Relaxed structures: V3Fe3Sn2

A uniaxial stress strained V3Fe3Sn2 along [0001]. Positive strain is tensile. The atoms and the rest of the lattice relaxed, so that the only stress is the imposed one.

V3Fe3Sn2 (P-6m2), spin-polarized, relaxed in PBE (GPAW):
{"group": "P-6m2", "cell": {"a": 5.557, "c": 4.406}, "sites": [["Fe", "3k", 0.2981, 0.149, 0.5], ["Sn", "1d", "1/3", "2/3", 0.5], ["Sn", "1e", "2/3", "1/3", 0], ["V", "3j", 0.1497, 0.2995, 0]]}

V3Fe3Sn2 (P-6m2), +1.5% uniaxial strain along [0001], spin-polarized, relaxed in PBE (GPAW):
{"group": "P-6m2", "cell": {"a": 5.534, "c": 4.472}, "sites": [["Fe", "3k", 0.2982, 0.1491, 0.5], ["Sn", "1d", "1/3", "2/3", 0.5], ["Sn", "1e", "2/3", "1/3", 0], ["V", "3j", 0.1504, 0.3008, 0]]}

V3Fe3Sn2 (P-6m2), +3% uniaxial strain along [0001], spin-polarized, relaxed in PBE (GPAW):
{"group": "P-6m2", "cell": {"a": 5.513, "c": 4.538}, "sites": [["Fe", "3k", 0.2984, 0.1492, 0.5], ["Sn", "1d", "1/3", "2/3", 0.5], ["Sn", "1e", "2/3", "1/3", 0], ["V", "3j", 0.1509, 0.3018, 0]]}

V3Fe3Sn2 (P-6m2), +4.5% uniaxial strain along [0001], spin-polarized, relaxed in PBE (GPAW):
{"group": "P-6m2", "cell": {"a": 5.494, "c": 4.604}, "sites": [["Fe", "3k", 0.2985, 0.1493, 0.5], ["Sn", "1d", "1/3", "2/3", 0.5], ["Sn", "1e", "2/3", "1/3", 0], ["V", "3j", 0.1513, 0.3026, 0]]}

V3Fe3Sn2 (P-6m2), +4.5% uniaxial strain along [0001], other dimensions held, spin-polarized, relaxed in PBE (GPAW):
{"group": "P-6m2", "cell": {"a": 5.557, "c": 4.604}, "sites": [["Fe", "3k", 0.2951, 0.1476, 0.5], ["Sn", "1d", "1/3", "2/3", 0.5], ["Sn", "1e", "2/3", "1/3", 0], ["V", "3j", 0.1499, 0.2999, 0]]}
